Relaxed structures: WCo2Pt

In WCo2Pt at 5 GPa, every Pt atom was replaced by Ni, Cu or Rh. Each began in the structure of WCo2Pt, and the atoms and the lattice relaxed at 5 GPa within its symmetry.

WCo2Ni (I4/mmm), at 5 GPa, spin-polarized, relaxed in PBEsol (VASP):
{"group": "I4/mmm", "cell": {"a": 4.089, "c": 5.378}, "sites": [["Co", "4d", 0, 0.5, 0.25], ["Ni", "2b", 0, 0, 0.5], ["W", "2a", 0, 0, 0]]}

WCo2Cu (I4/mmm), at 5 GPa, relaxed in PBEsol (VASP):
{"group": "I4/mmm", "cell": {"a": 3.672, "c": 6.742}, "sites": [["Co", "4d", 0, 0.5, 0.25], ["Cu", "2b", 0, 0, 0.5], ["W", "2a", 0, 0, 0]]}

WCo2Rh (I4/mmm), at 5 GPa, spin-polarized, relaxed in PBEsol (VASP):
{"group": "I4/mmm", "cell": {"a": 4.257, "c": 5.355}, "sites": [["Co", "4d", 0, 0.5, 0.25], ["Rh", "2b", 0, 0, 0.5], ["W", "2a", 0, 0, 0]]}
